Relaxed structures: BaSi2

In BaSi2, every Si atom was replaced by C, As, Sb or Au. Each began in the structure of BaSi2, and the atoms and the lattice relaxed within its symmetry.

BaC2 (P6/mmm), unstable to distortion according to a learned potential, relaxed in PBEsol (GPAW):
{"group": "P6/mmm", "cell": {"a": 2.994, "c": 4.731}, "sites": [["Ba", "1a", 0, 0, 0], ["C", "2d", "1/3", "2/3", 0.5]]}

BaAs2 (P6/mmm), unstable to distortion according to a learned potential, relaxed in PBEsol (GPAW):
{"group": "P6/mmm", "cell": {"a": 4.574, "c": 4.576}, "sites": [["As", "2d", "1/3", "2/3", 0.5], ["Ba", "1a", 0, 0, 0]]}

BaAs2 (P6/mmm), held on the lattice of BaSi2, relaxed in PBEsol (GPAW):
{"group": "P6/mmm", "cell": {"a": 4.105, "c": 5.003}, "sites": [["As", "2d", "1/3", "2/3", 0.5], ["Ba", "1a", 0, 0, 0]]}
